Relaxed structures: Al3As2Sb

One point defect at a time was put into Al3As2Sb: Al vacancy (next to 4 As); As vacancy (site 2 of 2); Sb vacancy. The perfect cell has 48 atoms. Its lattice was held, and the atoms relaxed.

A neutral Al vacancy (next to 4 As) in Al3As2Sb (P63mc), 48-atom cell, spin-polarized, relaxed in r2SCAN:
{"group": "P3m1", "cell": {"a": 8.239, "c": 20.399}, "sites": [["Al", "1a", 0, 0, 0.6748], ["Al", "1a", 0, 0, 0.9945], ["Al", "1c", "2/3", "1/3", 0.1774], ["Al", "1c", "2/3", "1/3", 0.4902], ["Al", "1c", "2/3", "1/3", 0.8337], ["Al", "3d", 0.0006, 0.5003, 0.6747], ["Al", "3d", 0.0049, 0.5025, 0.3319], ["Al", "3d", 0.1651, 0.3302, 0.4886], ["Al", "3d", 0.1666, 0.3333, 0.8341], ["Al", "3d", 0.1684, 0.3369, 0.1805], ["Al", "3d", 0.5002, 0.0004, 0.9935], ["As", "1a", 0, 0, 0.4516], ["As", "1a", 0, 0, 0.7956], ["As", "1c", "2/3", "1/3", 0.2968], ["As", "1c", "2/3", "1/3", 0.9549], ["As", "3d", 0.0002, 0.5001, 0.7955], ["As", "3d", 0.1641, 0.3282, 0.2983], ["As", "3d", 0.1665, 0.3331, 0.9554], ["As", "3d", 0.5, 0, 0.454], ["Sb", "1a", 0, 0, 0.1257], ["Sb", "1c", "2/3", "1/3", 0.6223], ["Sb", "3d", 0.1665, 0.3329, 0.6215], ["Sb", "3d", 0.5002, 0.0004, 0.1242]]}

A neutral Al vacancy (next to 4 As) in Al3As2Sb (P63mc), 48-atom cell, spin-polarized, relaxed in PBEsol:
{"group": "P3m1", "cell": {"a": 8.227, "c": 20.351}, "sites": [["Al", "1a", 0, 0, 0.6749], ["Al", "1a", 0, 0, 0.9943], ["Al", "1c", "2/3", "1/3", 0.1789], ["Al", "1c", "2/3", "1/3", 0.4892], ["Al", "1c", "2/3", "1/3", 0.8334], ["Al", "3d", 0.0009, 0.5004, 0.674], ["Al", "3d", 0.0069, 0.5035, 0.332], ["Al", "3d", 0.1624, 0.3247, 0.4875], ["Al", "3d", 0.1668, 0.3336, 0.8339], ["Al", "3d", 0.1679, 0.3357, 0.1825], ["Al", "3d", 0.5001, 0.0002, 0.9936], ["As", "1a", 0, 0, 0.4432], ["As", "1a", 0, 0, 0.796], ["As", "1c", "2/3", "1/3", 0.2983], ["As", "1c", "2/3", "1/3", 0.9552], ["As", "3d", 0.0002, 0.5001, 0.7953], ["As", "3d", 0.0009, 0.5005, 0.4542], ["As", "3d", 0.159, 0.3179, 0.3009], ["As", "3d", 0.1666, 0.3332, 0.9556], ["Sb", "1a", 0, 0, 0.1255], ["Sb", "1c", "2/3", "1/3", 0.6215], ["Sb", "3d", 0.0003, 0.5002, 0.1247], ["Sb", "3d", 0.1661, 0.3321, 0.6205]]}

A neutral As vacancy (site 2 of 2) in Al3As2Sb (P63mc), 48-atom cell, relaxed in r2SCAN:
{"group": "P3m1", "cell": {"a": 8.239, "c": 20.399}, "sites": [["Al", "1a", 0, 0, 0.3541], ["Al", "1a", 0, 0, 0.6738], ["Al", "1a", 0, 0, 0.9929], ["Al", "1c", "2/3", "1/3", 0.1743], ["Al", "1c", "2/3", "1/3", 0.4932], ["Al", "1c", "2/3", "1/3", 0.833], ["Al", "3d", 0.0007, 0.5003, 0.9944], ["Al", "3d", 0.0022, 0.5011, 0.6717], ["Al", "3d", 0.1644, 0.3287, 0.1779], ["Al", "3d", 0.165, 0.3301, 0.4875], ["Al", "3d", 0.1672, 0.3343, 0.8331], ["Al", "3d", 0.5001, 0.0002, 0.3333], ["As", "1a", 0, 0, 0.7949], ["As", "1c", "2/3", "1/3", 0.295], ["As", "1c", "2/3", "1/3", 0.9556], ["As", "3d", 0.0003, 0.5002, 0.7937], ["As", "3d", 0.1628, 0.3257, 0.3], ["As", "3d", 0.167, 0.3339, 0.955], ["As", "3d", 0.5013, 0.0025, 0.454], ["Sb", "1a", 0, 0, 0.1237], ["Sb", "1c", "2/3", "1/3", 0.6234], ["Sb", "3d", 0.003, 0.5015, 0.1261], ["Sb", "3d", 0.1651, 0.3303, 0.6195]]}

A neutral As vacancy (site 2 of 2) in Al3As2Sb (P63mc), 48-atom cell, relaxed in PBEsol:
{"group": "P3m1", "cell": {"a": 8.227, "c": 20.351}, "sites": [["Al", "1a", 0, 0, 0.3724], ["Al", "1a", 0, 0, 0.6735], ["Al", "1a", 0, 0, 0.9923], ["Al", "1c", "2/3", "1/3", 0.1761], ["Al", "1c", "2/3", "1/3", 0.4904], ["Al", "1c", "2/3", "1/3", 0.8319], ["Al", "3d", 0.001, 0.5005, 0.9948], ["Al", "3d", 0.0011, 0.5005, 0.3342], ["Al", "3d", 0.0052, 0.5026, 0.67], ["Al", "3d", 0.1562, 0.3123, 0.48], ["Al", "3d", 0.1632, 0.3264, 0.1822], ["Al", "3d", 0.1675, 0.3349, 0.8323], ["As", "1a", 0, 0, 0.7949], ["As", "1c", "2/3", "1/3", 0.2959], ["As", "1c", "2/3", "1/3", 0.9557], ["As", "3d", 0.0005, 0.5002, 0.7927], ["As", "3d", 0.1595, 0.3191, 0.3038], ["As", "3d", 0.1672, 0.3343, 0.9548], ["As", "3d", 0.5006, 0.0011, 0.4547], ["Sb", "1a", 0, 0, 0.1237], ["Sb", "1c", "2/3", "1/3", 0.6217], ["Sb", "3d", 0.0049, 0.5025, 0.127], ["Sb", "3d", 0.1641, 0.3281, 0.615]]}

A neutral Sb vacancy in Al3As2Sb (P63mc), 48-atom cell, spin-polarized, relaxed in r2SCAN:
{"group": "P3m1", "cell": {"a": 8.239, "c": 20.399}, "sites": [["Al", "1a", 0, 0, 0.3363], ["Al", "1a", 0, 0, 0.6745], ["Al", "1a", 0, 0, 0.9707], ["Al", "1c", "2/3", "1/3", 0.1718], ["Al", "1c", "2/3", "1/3", 0.4914], ["Al", "1c", "2/3", "1/3", 0.835], ["Al", "3d", 0, 0.5, 0.3308], ["Al", "3d", 0.1371, 0.2742, 0.1721], ["Al", "3d", 0.1673, 0.3346, 0.4925], ["Al", "3d", 0.1677, 0.3354, 0.8348], ["Al", "3d", 0.5002, 0.0004, 0.6747], ["Al", "3d", 0.5037, 0.0075, 0.9996], ["As", "1a", 0, 0, 0.4573], ["As", "1a", 0, 0, 0.7972], ["As", "1c", "2/3", "1/3", 0.2937], ["As", "1c", "2/3", "1/3", 0.956], ["As", "3d", 0.0003, 0.5002, 0.4536], ["As", "3d", 0.1643, 0.3285, 0.2939], ["As", "3d", 0.17, 0.3401, 0.9576], ["As", "3d", 0.5003, 0.0006, 0.7964], ["Sb", "1c", "2/3", "1/3", 0.6235], ["Sb", "3d", 0.0101, 0.5051, 0.1289], ["Sb", "3d", 0.167, 0.334, 0.6241]]}

A neutral Sb vacancy in Al3As2Sb (P63mc), 48-atom cell, spin-polarized, relaxed in PBEsol:
{"group": "P3m1", "cell": {"a": 8.227, "c": 20.351}, "sites": [["Al", "1a", 0, 0, 0.3365], ["Al", "1a", 0, 0, 0.6748], ["Al", "1a", 0, 0, 0.969], ["Al", "1c", "2/3", "1/3", 0.1707], ["Al", "1c", "2/3", "1/3", 0.4912], ["Al", "1c", "2/3", "1/3", 0.8351], ["Al", "3d", 0.1351, 0.2702, 0.1716], ["Al", "3d", 0.1675, 0.335, 0.4924], ["Al", "3d", 0.1679, 0.3358, 0.8351], ["Al", "3d", 0.5001, 0.0002, 0.3303], ["Al", "3d", 0.5002, 0.0004, 0.6748], ["Al", "3d", 0.5039, 0.0078, 0.0003], ["As", "1a", 0, 0, 0.4576], ["As", "1a", 0, 0, 0.7979], ["As", "1c", "2/3", "1/3", 0.2932], ["As", "1c", "2/3", "1/3", 0.9563], ["As", "3d", 0.0002, 0.5001, 0.4533], ["As", "3d", 0.1642, 0.3283, 0.2934], ["As", "3d", 0.1708, 0.3416, 0.9581], ["As", "3d", 0.5003, 0.0007, 0.7966], ["Sb", "1c", "2/3", "1/3", 0.6233], ["Sb", "3d", 0.0132, 0.5066, 0.1297], ["Sb", "3d", 0.167, 0.3339, 0.624]]}
